Cubic VCu3 from first principles

VCu3 was built from VPt3 (I4/mmm) by replacing Pt by Cu.

We optimised the atoms and lattice with plane-wave r2SCAN in our DFT code, keeping the symmetry. For comparison we relaxed it with the hybrid HSE06 (our DFT code), PBEsol (our DFT code) and the machine-learned potential PET-OMat-S.

Computing times, on virtual CPUs of a shared AMD EPYC server
Method | k-points | One run
r2SCAN (our DFT code) | 13×13×13 | 47 s on 1 CPU
PBEsol (our DFT code) | 13×13×13 | 31 s on 1 CPU
OFR2 (VASP) | 13×13×13 | not given
r2SCAN+rVV10 (our DFT code) | 13×13×13 | 24 s on 1 CPU
HSE06 (our DFT code) | 11×11×11 | 32 s on 8 CPUs
PET-OMat-S | n/a | 1 s on 1 CPU
PBEsol+DMFT (w2dynamics) | 16×16×16 | not given
One run is the wall time to compute the 4-atom cell from scratch, at fixed geometry with those k-points, plus any analysis of its bands, orbitals and charges, which differs between methods. DMFT's k-points and times are for primitive cells, which can have fewer atoms, and one run covers its bands and all the iterations of its loop.

The cell's proportions changed by 44% as it relaxed. The Fermi velocity is from interpolated bands, which at times puts it 10 to 20% too low. HSE06 tends to make a metal's bands too wide and its moments too large, so a GGA is often nearer to measurement. The density of states is a broadened average over interpolated bands, and can be 20% or more from the value at the Fermi level itself.

The crystal is cubic (Fm-3m). Its primitive cell in fractional coordinates:
a, b, c = 4.068, 4.068, 4.068 Å; α, β, γ = 120°, 120°, 90°
V 0 0 0
Cu 0.5 0.5 0
Cu 0.75 0.25 0.5
Cu 0.25 0.75 0.5

Property | r2SCAN | HSE06 | PBEsol | PET-OMat-S
Formation energy (eV/atom) | 0.158 | 0.264 | 0.149 | 0.151
Volume per atom (Å³) | 11.90 | 12.12 | 11.77 | 12.23
Bulk modulus (GPa) | 180 | 158 | 183 | 158
Density of states at E_F (states/eV per atom) | 0.54 | 0.35 | 0.55 | n/a
Shear modulus (GPa) | 59 | 55 | 60 | 51
Highest phonon at Γ (cm⁻¹) | n/a | 263 | 264 | 256
Mean Fermi velocity (10⁵ m/s) | 3.0 | 4.2 | 2.8 | n/a

It has no band gap in r2SCAN, and the states at the Fermi level are mainly V d and Cu d. It has none in HSE06 either. Dynamical mean-field theory (PBEsol+DMFT in w2dynamics; U = 9.4 eV and J = 0.98 eV on Cu d; U = 4.9 eV and J = 0.64 eV on V d) describes the paramagnet at 600 K. Such results depend on U and J. The paramagnet is a metal whose quasiparticles are damped, so its mass enhancement is rough. It has a mass enhancement of 2.3 and unscreened d moments of up to 1.5 μB.

At 0 K, PBEsol finds no imaginary vibration at the zone centre, though PET-OMat-S finds a vibration that is very soft or unstable. In r2SCAN it is unstable against its elements.